Relaxed structures: MgZn3S4

In MgZn3S4, one Zn atom in 12 (site 1 of 3) was replaced by Al, Ga or Hg. All runs used one cell of 32 atoms, in which the atoms and the lattice relaxed.

MgZn3S4 (Cm), relaxed in r2SCAN (our DFT code):
{"group": "Cm", "cell": {"a": 14.281, "b": 3.857, "c": 6.686, "beta": 117.85}, "sites": [["Mg", "2a", 0.2496, 0.5, 0.0811], ["S", "2a", 0.1824, 0, 0.8409], ["S", "2a", 0.1881, 0.5, 0.3631], ["S", "2a", 0.4371, 0, 0.7724], ["S", "2a", 0.4423, 0.5, 0.2737], ["Zn", "2a", 0.0028, 0.5, 0.1699], ["Zn", "2a", 0.2501, 0, 0.5854], ["Zn", "2a", 0.4976, 0.5, 0.6634]]}

MgZn3S4 (Cm), relaxed in vdW-DF3-opt2 (Quantum ESPRESSO):
{"group": "Cm", "cell": {"a": 14.292, "b": 3.853, "c": 6.679, "beta": 117.8}, "sites": [["Mg", "2a", 0.2497, 0.5, 0.0812], ["S", "2a", 0.1823, 0, 0.8412], ["S", "2a", 0.1881, 0.5, 0.3627], ["S", "2a", 0.437, 0, 0.7723], ["S", "2a", 0.442, 0.5, 0.2732], ["Zn", "2a", 0.003, 0.5, 0.1702], ["Zn", "2a", 0.2503, 0, 0.5857], ["Zn", "2a", 0.4976, 0.5, 0.6635]]}

MgZn3S4 (Cm), relaxed in r2SCAN+D4 (our DFT code):
{"group": "Cm", "cell": {"a": 14.23, "b": 3.842, "c": 6.661, "beta": 117.85}, "sites": [["Mg", "2a", 0.2496, 0.5, 0.0812], ["S", "2a", 0.1824, 0, 0.841], ["S", "2a", 0.1881, 0.5, 0.363], ["S", "2a", 0.4371, 0, 0.7724], ["S", "2a", 0.4422, 0.5, 0.2736], ["Zn", "2a", 0.0028, 0.5, 0.1698], ["Zn", "2a", 0.2502, 0, 0.5855], ["Zn", "2a", 0.4975, 0.5, 0.6635]]}

Al substituting for Zn (site 1 of 3) in MgZn3S4 (Cm), 1 in 12, relaxed in r2SCAN (our DFT code):
32
Lattice="0 7.7421 0 3.1427 3.871 -5.9506 -11.1354 -3.871 -5.8861" pbc="T T T"
Al -8.498 1.936 -10.864
Zn -8.446 5.807 -10.87
S -6.514 1.936 -9.726
S -6.439 5.807 -9.699
Zn -6.264 -0.024 -8.359
Zn -6.264 3.895 -8.359
Zn -2.968 1.936 -7.913
Zn -2.994 5.807 -7.926
S -4.178 3.866 -7.268
S -4.178 7.747 -7.268
S -0.893 5.807 -6.871
S -0.869 9.678 -6.859
S -8.024 0.006 -6.838
S -8.024 3.865 -6.838
Mg -7.835 -1.936 -5.428
Mg -7.812 1.936 -5.41
Mg -0.701 3.879 -5.45
Mg -0.701 7.734 -5.45
Zn -4.502 -0.004 -4.911
Zn -4.502 3.875 -4.911
S -5.67 1.936 -4.275
S 1.498 3.916 -4.326
S -5.692 5.807 -4.275
S 1.498 7.697 -4.326
S -2.444 3.87 -3.765
S -2.444 7.744 -3.765
Zn -2.302 1.936 -2.46
Zn -2.276 5.807 -2.459
Zn 1.025 3.902 -1.981
Zn 1.025 7.712 -1.981
S -0.183 5.807 -1.357
S -0.175 1.936 -1.311

Al substituting for Zn (site 1 of 3) in MgZn3S4 (Cm), 1 in 12, relaxed in PBEsol (our DFT code):
32
Lattice="0 7.6979 0 3.1281 3.849 -5.9244 -11.0801 -3.849 -5.8582" pbc="T T T"
Al -8.451 1.924 -10.82
Zn -8.398 5.773 -10.82
S -6.474 1.924 -9.663
S -6.409 5.773 -9.647
Zn -6.229 -0.023 -8.318
Zn -6.229 3.872 -8.318
Zn -2.959 1.924 -7.88
Zn -2.981 5.773 -7.892
S -4.155 3.846 -7.231
S -4.155 7.701 -7.231
S -0.889 5.773 -6.851
S -7.988 0.006 -6.817
S -7.988 3.843 -6.817
S -0.871 9.622 -6.841
Mg -7.796 -1.924 -5.4
Mg -7.771 1.924 -5.382
Mg -0.699 3.856 -5.424
Mg -0.699 7.691 -5.424
Zn -4.48 -0.005 -4.89
Zn -4.48 3.854 -4.89
S 1.493 3.88 -4.299
S -5.656 5.773 -4.252
S 1.493 7.667 -4.299
S -5.631 1.924 -4.25
S -2.438 3.85 -3.742
S -2.438 7.697 -3.742
Zn -2.288 1.924 -2.451
Zn -2.267 5.773 -2.446
Zn 1.018 3.882 -1.974
Zn 1.018 7.665 -1.974
S -0.17 1.924 -1.327
S -0.186 5.773 -1.35

Al substituting for Zn (site 1 of 3) in MgZn3S4 (Cm), 1 in 12, relaxed in r2SCAN+D4 (our DFT code):
32
Lattice="0 7.7093 0 3.1315 3.8546 -5.93 -11.0914 -3.8546 -5.8634" pbc="T T T"
Al -8.465 1.927 -10.825
Zn -8.413 5.782 -10.832
S -6.486 1.927 -9.689
S -6.412 5.782 -9.664
Zn -6.238 -0.023 -8.329
Zn -6.238 3.877 -8.329
Zn -2.954 1.927 -7.883
Zn -2.981 5.782 -7.897
S -4.161 3.85 -7.24
S -4.161 7.714 -7.24
S -7.992 0.006 -6.814
S -7.992 3.849 -6.814
S -0.889 5.782 -6.846
S -0.864 9.637 -6.835
Mg -7.805 -1.927 -5.406
Mg -7.782 1.927 -5.39
Mg -0.698 3.863 -5.429
Mg -0.698 7.701 -5.429
Zn -4.483 -0.003 -4.893
Zn -4.483 3.858 -4.893
S -5.648 1.927 -4.258
S 1.491 3.897 -4.311
S -5.67 5.782 -4.259
S 1.491 7.667 -4.311
S -2.433 3.853 -3.751
S -2.433 7.711 -3.751
Zn -2.264 5.782 -2.45
Zn -2.291 1.927 -2.449
Zn 1.021 3.884 -1.977
Zn 1.021 7.68 -1.977
S -0.181 5.782 -1.354
S -0.173 1.927 -1.309

Ga substituting for Zn (site 1 of 3) in MgZn3S4 (Cm), 1 in 12, spin-polarized, relaxed in r2SCAN (our DFT code):
32
Lattice="0 7.7276 0 3.1078 3.8638 -5.9619 -11.1944 -3.8638 -5.9943" pbc="T T T"
Ga -8.498 1.932 -11.015
Zn -8.566 5.796 -10.943
S -6.534 5.796 -9.76
S -6.421 1.932 -9.646
Zn -6.313 -0.032 -8.392
Zn -6.313 3.896 -8.392
Zn -3.059 1.932 -7.979
Zn -3.003 5.796 -7.967
S -4.222 3.882 -7.301
S -4.222 7.709 -7.301
S -8.115 -0.007 -6.911
S -8.115 3.87 -6.911
S -0.903 5.796 -6.939
S -0.954 9.659 -6.936
Mg -7.886 -1.932 -5.469
Mg -7.883 1.932 -5.484
Mg -0.741 3.858 -5.506
Mg -0.741 7.734 -5.506
Zn -4.547 -0.011 -4.954
Zn -4.547 3.874 -4.954
S -5.728 1.932 -4.331
S 1.408 3.84 -4.337
S -5.739 5.796 -4.328
S 1.408 7.751 -4.337
S -2.498 3.889 -3.833
S -2.498 7.703 -3.833
Zn -2.31 1.932 -2.573
Zn -2.293 5.796 -2.482
Zn 1.018 3.877 -2.03
Zn 1.018 7.714 -2.03
S -0.198 1.932 -1.567
S -0.197 5.796 -1.358

Ga substituting for Zn (site 1 of 3) in MgZn3S4 (Cm), 1 in 12, spin-polarized, relaxed in PBEsol (our DFT code):
32
Lattice="0 7.6973 0 3.109 3.8487 -5.928 -11.1297 -3.8487 -5.9242" pbc="T T T"
Ga -8.491 1.924 -10.899
Zn -8.495 5.773 -10.845
S -6.475 5.773 -9.681
S -6.4 1.924 -9.616
Zn -6.258 -0.022 -8.343
Zn -6.258 3.871 -8.343
Zn -3.028 1.924 -7.928
Zn -2.972 5.773 -7.904
S -4.184 3.862 -7.25
S -4.184 7.684 -7.25
S -8.046 0.002 -6.869
S -8.046 3.847 -6.869
S -0.884 5.773 -6.88
S -0.938 9.622 -6.9
Mg -0.736 3.831 -5.454
Mg -0.736 7.714 -5.454
Mg -7.827 -1.924 -5.438
Mg -7.823 1.924 -5.429
Zn -4.511 -0.007 -4.912
Zn -4.511 3.856 -4.912
S -5.675 1.924 -4.283
S 1.409 3.802 -4.292
S -5.689 5.773 -4.292
S 1.409 7.744 -4.292
S -2.482 3.866 -3.777
S -2.482 7.68 -3.777
Zn -2.284 1.924 -2.519
Zn -2.274 5.773 -2.454
Zn 1.017 3.863 -2.005
Zn 1.017 7.683 -2.005
S -0.177 1.924 -1.497
S -0.189 5.773 -1.343

Ga substituting for Zn (site 1 of 3) in MgZn3S4 (Cm), 1 in 12, spin-polarized, relaxed in r2SCAN+D4 (our DFT code):
32
Lattice="0 7.696 0 3.09 3.848 -5.9405 -11.1541 -3.848 -5.9852" pbc="T T T"
Ga -8.454 1.924 -11.002
Zn -8.538 5.772 -10.918
S -6.518 5.772 -9.731
S -6.408 1.924 -9.606
Zn -6.296 -0.035 -8.363
Zn -6.296 3.883 -8.363
Zn -3.056 1.924 -7.953
Zn -2.997 5.772 -7.944
S -4.213 3.868 -7.279
S -4.213 7.676 -7.279
S -8.095 -0.009 -6.89
S -8.095 3.857 -6.89
S -0.904 5.772 -6.922
S -0.958 9.62 -6.913
Mg -7.857 1.924 -5.47
Mg -0.738 3.844 -5.491
Mg -0.738 7.7 -5.491
Mg -7.866 -1.924 -5.449
Zn -4.534 -0.012 -4.941
Zn -4.534 3.86 -4.941
S -5.71 1.924 -4.322
S 1.407 3.835 -4.329
S -5.725 5.772 -4.316
S 1.407 7.709 -4.329
S -2.491 3.876 -3.827
S -2.491 7.668 -3.827
Zn -2.304 1.924 -2.576
Zn -2.285 5.772 -2.476
Zn 1.014 3.864 -2.028
Zn 1.014 7.679 -2.028
S -0.2 1.924 -1.579
S -0.198 5.772 -1.355

Hg substituting for Zn (site 1 of 3) in MgZn3S4 (Cm), 1 in 12, relaxed in r2SCAN (our DFT code):
32
Lattice="0 7.7604 0 3.13 3.8802 -5.9559 -11.2108 -3.8802 -5.9553" pbc="T T T"
Hg -8.521 1.94 -10.902
Zn -8.57 5.82 -10.896
S -6.521 5.82 -9.74
S -6.342 1.94 -9.638
Zn -6.301 -0.031 -8.383
Zn -6.301 3.912 -8.383
Zn -3.042 1.94 -7.973
Zn -2.998 5.82 -7.954
S -4.208 3.894 -7.288
S -4.208 7.746 -7.288
S -8.103 0.003 -6.901
S -8.103 3.878 -6.901
S -0.906 5.82 -6.909
S -0.946 9.7 -6.93
Mg -7.858 -1.94 -5.487
Mg -7.888 1.94 -5.468
Mg -0.758 3.868 -5.496
Mg -0.758 7.773 -5.496
Zn -4.539 -0.003 -4.935
Zn -4.539 3.883 -4.935
S -5.729 1.94 -4.321
S 1.355 3.771 -4.305
S -5.721 5.82 -4.326
S 1.355 7.87 -4.305
S -2.497 3.893 -3.799
S -2.497 7.748 -3.799
Zn -2.31 1.94 -2.518
Zn -2.288 5.82 -2.468
Zn 1.018 3.887 -2.01
Zn 1.018 7.753 -2.01
S -0.187 1.94 -1.51
S -0.188 5.82 -1.351

Hg substituting for Zn (site 1 of 3) in MgZn3S4 (Cm), 1 in 12, relaxed in PBEsol (our DFT code):
32
Lattice="0 7.7165 0 3.1117 3.8582 -5.9272 -11.1472 -3.8582 -5.9277" pbc="T T T"
Hg -8.477 1.929 -10.853
Zn -8.514 5.787 -10.844
S -6.486 5.787 -9.685
S -6.316 1.929 -9.588
Zn -6.265 -0.031 -8.342
Zn -6.265 3.889 -8.342
Zn -3.032 1.929 -7.938
Zn -2.986 5.787 -7.918
S -4.186 3.872 -7.252
S -4.186 7.703 -7.252
S -8.062 0.004 -6.879
S -8.062 3.854 -6.879
S -0.905 5.787 -6.889
S -0.946 9.646 -6.909
Mg -7.817 -1.929 -5.463
Mg -0.753 3.846 -5.471
Mg -0.753 7.729 -5.471
Mg -7.84 1.929 -5.44
Zn -4.511 -0.004 -4.912
Zn -4.511 3.862 -4.912
S -5.686 1.929 -4.296
S 1.357 3.75 -4.281
S -5.683 5.787 -4.303
S 1.357 7.825 -4.281
S -2.485 3.872 -3.774
S -2.485 7.703 -3.774
Zn -2.293 1.929 -2.506
Zn -2.272 5.787 -2.454
Zn 1.008 3.867 -2.001
Zn 1.008 7.708 -2.001
S -0.187 1.929 -1.498
S -0.188 5.787 -1.341

Hg substituting for Zn (site 1 of 3) in MgZn3S4 (Cm), 1 in 12, relaxed in vdW-DF3-opt2 (Quantum ESPRESSO):
32
Lattice="0 7.7554 0 3.1263 3.8777 -5.9518 -11.2263 -3.8777 -5.9663" pbc="T T T"
Hg -8.532 1.939 -10.905
Zn -8.583 5.817 -10.902
S -6.536 5.817 -9.747
S -6.349 1.939 -9.638
Zn -6.315 -0.035 -8.383
Zn -6.315 3.912 -8.383
Zn -3.055 1.939 -7.978
Zn -3.007 5.817 -7.956
S -4.22 3.892 -7.291
S -4.22 7.741 -7.291
S -8.122 0.004 -6.906
S -8.122 3.874 -6.906
S -0.915 5.817 -6.91
S -0.959 9.694 -6.931
Mg -7.871 -1.939 -5.497
Mg -7.897 1.939 -5.473
Mg -0.764 3.865 -5.499
Mg -0.764 7.768 -5.499
Zn -4.545 -0.004 -4.938
Zn -4.545 3.881 -4.938
S -5.74 1.939 -4.329
S 1.345 3.764 -4.305
S -5.735 5.817 -4.336
S 1.345 7.869 -4.305
S -2.501 3.891 -3.804
S -2.501 7.742 -3.804
Zn -2.312 1.939 -2.52
Zn -2.29 5.817 -2.467
Zn 1.017 3.887 -2.009
Zn 1.017 7.746 -2.009
S -0.19 1.939 -1.514
S -0.192 5.817 -1.35

Hg substituting for Zn (site 1 of 3) in MgZn3S4 (Cm), 1 in 12, relaxed in r2SCAN+D4 (our DFT code):
32
Lattice="0 7.7308 0 3.1176 3.8654 -5.9337 -11.1711 -3.8654 -5.9355" pbc="T T T"
Hg -8.488 1.933 -10.863
Zn -8.54 5.798 -10.858
S -6.499 5.798 -9.706
S -6.318 1.933 -9.602
Zn -6.279 -0.033 -8.352
Zn -6.279 3.898 -8.352
Zn -3.034 1.933 -7.945
Zn -2.989 5.798 -7.925
S -4.194 3.88 -7.262
S -4.194 7.716 -7.262
S -8.077 0.003 -6.876
S -8.077 3.862 -6.876
S -0.904 5.798 -6.885
S -0.946 9.663 -6.905
Mg -7.83 -1.933 -5.469
Mg -0.756 3.853 -5.477
Mg -0.756 7.743 -5.477
Mg -7.859 1.933 -5.448
Zn -4.523 -0.003 -4.918
Zn -4.523 3.869 -4.918
S -5.709 1.933 -4.307
S 1.349 3.757 -4.29
S -5.701 5.798 -4.312
S 1.349 7.84 -4.29
S -2.488 3.878 -3.786
S -2.488 7.718 -3.786
Zn -2.301 1.933 -2.509
Zn -2.279 5.798 -2.458
Zn 1.013 3.874 -2.003
Zn 1.013 7.722 -2.003
S -0.187 1.933 -1.505
S -0.189 5.798 -1.345
